Relaxed structures: Cd2HgTe3

In Cd2HgTe3, one Hg atom in 4 was replaced by Ag or Tl. All runs used one cell of 24 atoms, in which the atoms and the lattice relaxed.

Cd2HgTe3 (P3m1), relaxed in PBEsol (VASP):
{"group": "P3m1", "cell": {"a": 4.6, "c": 11.25}, "sites": [["Cd", "1a", 0, 0, 0.9996], ["Cd", "1c", "2/3", "1/3", 0.6666], ["Hg", "1b", "1/3", "2/3", 0.3333], ["Te", "1a", 0, 0, 0.2495], ["Te", "1b", "1/3", "2/3", 0.5841], ["Te", "1c", "2/3", "1/3", 0.917]]}

Cd2HgTe3 (P3m1), relaxed in MS2 (VASP):
{"group": "P3m1", "cell": {"a": 4.606, "c": 11.263}, "sites": [["Cd", "1a", 0, 0, 0.3335], ["Cd", "1b", "1/3", "2/3", 0.9997], ["Hg", "1c", "2/3", "1/3", 0.6672], ["Te", "1a", 0, 0, 0.083], ["Te", "1b", "1/3", "2/3", 0.7495], ["Te", "1c", "2/3", "1/3", 0.4171]]}

Ag substituting for Hg in Cd2HgTe3 (P3m1), 1 in 4, relaxed in PBEsol (VASP):
{"group": "P3m1", "cell": {"a": 9.132, "c": 11.251}, "sites": [["Ag", "1a", 0, 0, 0.335], ["Cd", "1b", "1/3", "2/3", 0.0022], ["Cd", "1c", "2/3", "1/3", 0.6656], ["Cd", "3d", 0.1644, 0.3288, 0.6669], ["Cd", "3d", 0.3342, 0.1671, 0.0026], ["Hg", "3d", 0.5034, 0.0068, 0.331], ["Te", "1a", 0, 0, 0.5773], ["Te", "1b", "1/3", "2/3", 0.2517], ["Te", "1c", "2/3", "1/3", 0.9158], ["Te", "3d", 0.0011, 0.5005, 0.5822], ["Te", "3d", 0.1667, 0.3334, 0.9169], ["Te", "3d", 0.3231, 0.1616, 0.2511]]}

Ag substituting for Hg in Cd2HgTe3 (P3m1), 1 in 4, relaxed in MS2 (VASP):
{"group": "P3m1", "cell": {"a": 9.145, "c": 11.268}, "sites": [["Ag", "1a", 0, 0, 0.3327], ["Cd", "1b", "1/3", "2/3", 0.0023], ["Cd", "1c", "2/3", "1/3", 0.6642], ["Cd", "3d", 0.1638, 0.3277, 0.6674], ["Cd", "3d", 0.3353, 0.1677, 0.0026], ["Hg", "3d", 0.5032, 0.0064, 0.3314], ["Te", "1a", 0, 0, 0.5763], ["Te", "1b", "1/3", "2/3", 0.2526], ["Te", "1c", "2/3", "1/3", 0.9147], ["Te", "3d", 0.0017, 0.5008, 0.5817], ["Te", "3d", 0.1666, 0.3332, 0.9175], ["Te", "3d", 0.3248, 0.1624, 0.2518]]}

Tl substituting for Hg in Cd2HgTe3 (P3m1), 1 in 4, spin-polarized, relaxed in PBEsol (VASP):
{"group": "P3m1", "cell": {"a": 9.259, "c": 11.325}, "sites": [["Cd", "1b", "1/3", "2/3", 0.0019], ["Cd", "1c", "2/3", "1/3", 0.6608], ["Cd", "3d", 0.1682, 0.3365, 0.6705], ["Cd", "3d", 0.3368, 0.1684, 0.9955], ["Hg", "3d", 0.0027, 0.5014, 0.3351], ["Te", "1a", 0, 0, 0.5982], ["Te", "1b", "1/3", "2/3", 0.2507], ["Te", "1c", "2/3", "1/3", 0.9093], ["Te", "3d", 0.0016, 0.5008, 0.5841], ["Te", "3d", 0.1674, 0.3347, 0.9196], ["Te", "3d", 0.3491, 0.1746, 0.244], ["Tl", "1a", 0, 0, 0.3327]]}

Tl substituting for Hg in Cd2HgTe3 (P3m1), 1 in 4, spin-polarized, relaxed in MS2 (VASP):
{"group": "P3m1", "cell": {"a": 9.277, "c": 11.323}, "sites": [["Cd", "1b", "1/3", "2/3", 0.0025], ["Cd", "1c", "2/3", "1/3", 0.6599], ["Cd", "3d", 0.1684, 0.3368, 0.6699], ["Cd", "3d", 0.3374, 0.1687, 0.9956], ["Hg", "3d", 0.0026, 0.5013, 0.3346], ["Te", "1a", 0, 0, 0.5989], ["Te", "1b", "1/3", "2/3", 0.2524], ["Te", "1c", "2/3", "1/3", 0.9088], ["Te", "3d", 0.0016, 0.5008, 0.5833], ["Te", "3d", 0.1674, 0.3349, 0.9199], ["Te", "3d", 0.3497, 0.1748, 0.245], ["Tl", "1a", 0, 0, 0.3329]]}
